Relaxed structures: NbRuAl2

The amount of Zr in NbRuAl2 was varied, by putting it in place of one Nb atom in cells of 32 and 20 atoms. In each cell the atoms and the lattice relaxed.

Zr substituting for Nb in NbRuAl2 (I-4m2), 12.5% Zr, relaxed in PBEsol (VASP):
{"group": "I-4m2", "cell": {"a": 8.004, "c": 15.097}, "sites": [["Al", "2c", 0, 0.5, 0.25], ["Al", "2d", 0, 0.5, 0.75], ["Al", "4e", 0, 0, 0.2443], ["Al", "8g", 0.2452, 0.2452, 0.5], ["Al", "8i", 0, 0.2447, 0.3747], ["Al", "8i", 0, 0.2602, 0.8762], ["Nb", "2b", 0, 0, 0.5], ["Nb", "4f", 0, 0.5, 0.0048], ["Nb", "8h", 0.2495, 0.2505, 0.25], ["Ru", "8i", 0, 0.2489, 0.6354], ["Ru", "8i", 0, 0.2534, 0.131], ["Zr", "2a", 0, 0, 0]]}

Zr substituting for Nb in NbRuAl2 (I-4m2), 12.5% Zr, relaxed in r2SCAN (VASP):
{"group": "I-4m2", "cell": {"a": 8.061, "c": 15.056}, "sites": [["Al", "2c", 0, 0.5, 0.25], ["Al", "2d", 0, 0.5, 0.75], ["Al", "4e", 0, 0, 0.2442], ["Al", "8g", 0.245, 0.245, 0.5], ["Al", "8i", 0, 0.2451, 0.3748], ["Al", "8i", 0, 0.2602, 0.8758], ["Nb", "2b", 0, 0, 0.5], ["Nb", "4f", 0, 0.5, 0.0041], ["Nb", "8h", 0.2493, 0.2507, 0.25], ["Ru", "8i", 0, 0.2489, 0.6365], ["Ru", "8i", 0, 0.2534, 0.1316], ["Zr", "2a", 0, 0, 0]]}

Zr substituting for Nb in NbRuAl2 (I-4m2), 20% Zr, relaxed in PBEsol (VASP):
{"group": "I-4", "cell": {"a": 8.931, "c": 7.591}, "sites": [["Al", "2b", 0, 0, 0.5], ["Al", "2d", 0, 0.5, 0.75], ["Al", "8g", 0.0999, 0.7973, 0.2538], ["Al", "8g", 0.1003, 0.3022, 0.9991], ["Nb", "8g", 0.1027, 0.3023, 0.5004], ["Ru", "2c", 0, 0.5, 0.25], ["Ru", "8g", 0.1017, 0.7974, 0.7441], ["Zr", "2a", 0, 0, 0]]}

Zr substituting for Nb in NbRuAl2 (I-4m2), 20% Zr, relaxed in r2SCAN (VASP):
{"group": "I-4", "cell": {"a": 8.981, "c": 7.594}, "sites": [["Al", "2b", 0, 0, 0.5], ["Al", "2d", 0, 0.5, 0.75], ["Al", "8g", 0.0997, 0.7967, 0.2539], ["Al", "8g", 0.1003, 0.3022, 0.9986], ["Nb", "8g", 0.1025, 0.3022, 0.501], ["Ru", "2c", 0, 0.5, 0.25], ["Ru", "8g", 0.1019, 0.7975, 0.7445], ["Zr", "2a", 0, 0, 0]]}
